Cubic Zn3Bi2 from first principles

This crystal was built from Hg3As2 (Pn-3m; itself made from Cd3As2 by substitution) by replacing As by Bi, then replacing Hg by Zn.

Structure relaxed by PBE in the program GPAW. Relaxed separately: the machine-learned potential PET-OMAD-S and LDA (VASP).

Computing times, on virtual CPUs of a shared server
Method | k-points | One run
PBE (GPAW) | 4×4×4 | 3.8 min on 2 CPUs
LDA (VASP) | 4×4×4 | not given
PET-OMAD-S | n/a | under 1 s on 1 CPU
One run is the wall time to compute the 10-atom cell from scratch, at fixed geometry with those k-points, plus any analysis of its bands, orbitals and charges, which differs between methods.

A machine-learned potential finds that this structure, once disturbed, distorts and gains at least 86 meV per atom. The density of states is a broadened average over interpolated bands, and can be 20% or more from the value at the Fermi level itself. The orbitals' densities at the program's own Fermi level add up to more than the PBE density of states. Two such values in three are over 10% too low, and some by half.

Cubic, Pn-3m (No. 224, origin choice 1), with a = 6.584 Å
Bi 4b (1/4, 1/4, 1/4)
Zn 6d (0, 0, 1/2)

Method | Formation energy (eV/atom) | Volume per atom (Å³) | Bulk modulus (GPa) | Density of states at E_F (states/eV per atom)
PBE | 0.250 | 28.54 | n/a | 0.31
PET-OMAD-S | 0.295 | 26.89 | 43 | n/a
LDA | 0.324 | 25.90 | n/a | 0.26

It has no band gap in PBE, and the states at the Fermi level are mainly Bi p and Zn s.

At 0 K, PET-OMAD-S finds it unstable, with imaginary vibration at the zone centre (down to 43i cm⁻¹). In PBE it is unstable against its elements.